Crystal record: BaAgN2 (P4/mmm)

BaAgN2 was built from BaAgO2 (P4/mmm) by replacing O by N.

Our DFT code relaxed the cell in r2SCAN, with our DFT code's soft PAW datasets, plane waves to 500 eV, Gaussian smearing of 0.1 eV. A copy was also relaxed with PBEsol (our DFT code).

Computing times, on virtual CPUs of a shared AMD EPYC server
Method | k-points | One run
r2SCAN (our DFT code) | 8×8×10 | 21 s on 1 CPU
r2SCAN (VASP) | 8×8×10 | not given
PBEsol (our DFT code) | 8×8×10 | 18 s on 1 CPU
LAK (VASP) | 8×8×10 | not given
OFR2 (VASP) | 8×8×10 | not given
HSE06 (our DFT code) | 7×7×8 | 44 s on 2 CPUs
HSE12s+SOC (our DFT code) | 7×7×8 | 3.3 min on 8 CPUs
One run is the wall time to compute the 4-atom cell from scratch, at fixed geometry with those k-points, plus any analysis of its bands, orbitals and charges, which differs between methods.

The plasma energy is the unscreened one, from the bands' slopes on the Fermi surface, which was sampled on a fine grid of its own, and not on the k-mesh. It is not the plasmon's energy, which is shifted by transitions between bands. Among metals that have been measured, Drude fits to optical data mostly come within 10% of such values for simple and noble metals. They are up to about 40% lower for transition metals and their compounds, and lower still for strongly correlated ones. The mean over directions is a root mean square. The product ρλ of resistivity and mean free path follows from the Fermi surface alone, which was sampled on a fine grid of its own, and not on the k-mesh. It assumes one mean free path λ for all electrons, and gives neither ρ nor λ by itself. The smaller it is, the less resistivity a thin film's or wire's surfaces add. As a guide to real films it is rough: among metals that have been measured, fits to resistivity against thickness match it for some, and are larger for most, at times tenfold. The mean over directions is a harmonic one, and can be far from the value in any one direction: here the values in the basal plane and along c differ by a factor of up to 1.8.

Method | Formation energy (eV/atom) | Volume per atom (Å³) | Drude plasma energy (mean over directions), in eV | Resistivity times mean free path, ρλ (mean over directions), in 10⁻¹⁶ Ω m²
r2SCAN | 0.613 | 17.46 | 3.69 | 11.8
PBEsol | 0.565 | 16.74 | 4.17 | 10.0

It has no band gap in r2SCAN, and the states at the Fermi level are mainly N p. It has none in HSE06 or HSE12s+SOC either. Local-orbital WC in the program SIESTA disagrees on the formation energy, giving 0.329 eV/atom.

At 0 K, PBEsol finds it unstable, with imaginary vibration at the zone centre (down to 188i cm⁻¹). In r2SCAN it is unstable against its elements.

The crystal is tetragonal (P4/mmm). Its primitive cell in extended XYZ format, in Å:
4
Lattice="4.1812 0 0 0 4.1812 0 0 0 3.994" pbc="T T T"
N 0 2.091 0
N 2.091 0 0
Ag 0 0 0
Ba 2.091 2.091 1.997